BaIrRhO6 (P-31m)

This crystal was modelled from SrIrRhO6 (P312) by rearranging the Rh and Ir atoms into a pattern of space group P-31m, then replacing Sr by Ba.

Method
PBEsol: plane-wave DFT (VASP), gave the structure
SevenNet-l3i5: machine-learned potential, relaxed for itself
r2SCAN: meta-GGA DFT (VASP), relaxed for itself

Computing times, on virtual CPUs of a shared Intel Xeon server
Method | k-points | One run
PBEsol (VASP) | 7×7×3 | not given
r2SCAN (VASP) | 7×7×3 | not given
HSE06 (VASP) | 4×4×2 | not given
SevenNet-l3i5 | n/a | 1.3 s on 1 CPU
PBEsol+DMFT (w2dynamics) | 8×8×4 | 16 min on 8 CPUs
One run is the wall time to compute the 18-atom cell from scratch, at fixed geometry with those k-points, plus any analysis of its bands, orbitals and charges, which differs between methods. DMFT's k-points and times are for primitive cells, which can have fewer atoms, and one run covers its bands and all the iterations of its loop.

The density of states is a broadened average over interpolated bands, and can be 20% or more from the value at the Fermi level itself. The spins were started parallel, and another order may lie lower. A review of the runs doubts the spin moment per atom from HSE06 (VASP), as a missing or small moment may come from starting with too little spin, or none.

Structure
Trigonal, P-31m (No. 162), with a = 5.281 Å, c = 10.943 Å
O 6k (0, 0.3957, 0.0982), 6k (0, 0.3906, 0.5977)
Ba 2e (0, 0, 0.2404)
Rh 2c (1/3, 2/3, 0)
Ir 2d (1/3, 2/3, 1/2)

Stability
At 0 K, SevenNet-l3i5 finds no imaginary vibration in a supercell of 72 atoms.

Properties
Property | PBEsol | SevenNet-l3i5 | r2SCAN
Formation energy (eV/atom) | −1.336 | −1.225 | n/a
Spin moment per atom (μB) | 0.01 | n/a | 0.02
Volume per atom (Å³) | 14.68 | 15.39 | 14.97
Bulk modulus (GPa) | n/a | 76 | n/a
Density of states within 0.4 eV of E_F (states/eV per atom) | 0.64 | n/a | 0.57

It has no band gap in PBEsol, and the states at the Fermi level are mainly O p, Ir d and Rh d. Dynamical mean-field theory (PBEsol+DMFT in w2dynamics; U = 4.5 eV and J = 0.67 eV on Rh d; a static U of 8 eV on O p) describes the paramagnet at 600 K. Such results depend on U and J, and some true Mott insulators stay metals. The paramagnet is a Fermi liquid. It has a mass enhancement of 1.1 and no large unscreened d moment.